Computed properties of Nb8AsP7 (C2)

The starting structure is that of NbP (I4_1md), with 1/8 of the P replaced by As in one ordered arrangement.

We optimised the atoms and lattice with plane-wave PBE in GPAW, keeping the symmetry. For comparison we relaxed it with the machine-learned potential MACE-MPA-0.

Computing times, on virtual CPUs of a shared server
Method | k-points | One run
PBE (GPAW) | 6×6×3 | 3.6 min on 4 CPUs
MACE-MPA-0 | n/a | under 1 s on 1 CPU
One run is the wall time to compute the 16-atom cell from scratch, at fixed geometry with those k-points, plus any analysis of its bands, orbitals and charges, which differs between methods.

The formation energy's elemental references include orthorhombic P.

The crystal is monoclinic (C2). Its primitive cell in POSCAR format:
Nb8AsP7
1.0
-2.3768 5.7283 0
-2.3768 -5.7283 0
-0.0396 0 9.5048
P As Nb
7 1 8
Direct
0.4203 0.0859 0.6256
0.9141 0.5797 0.3744
0.4165 0.5805 0.2501
0.4167 0.081 0.1234
0.9171 0.0829 0
0.919 0.5833 0.8766
0.4195 0.5835 0.7499
0.9164 0.0836 0.5
0.0036 0.5093 0.6276
0.5023 0.4977 0.5
0.4907 0.9964 0.3724
0.9994 0.9974 0.2458
0.9997 0.499 0.1253
0.5 0.5 0
0.501 0.0003 0.8747
0.0026 0.0006 0.7542

Formation energy (eV/atom): PBE gives −1.000, MACE-MPA-0 gives −0.932
Volume per atom (Å³): PBE gives 16.18, MACE-MPA-0 gives 15.77
Bulk modulus (GPa): MACE-MPA-0 gives 201

It has no band gap in PBE.

At 0 K, MACE-MPA-0 finds no imaginary vibration in a supercell of 64 atoms.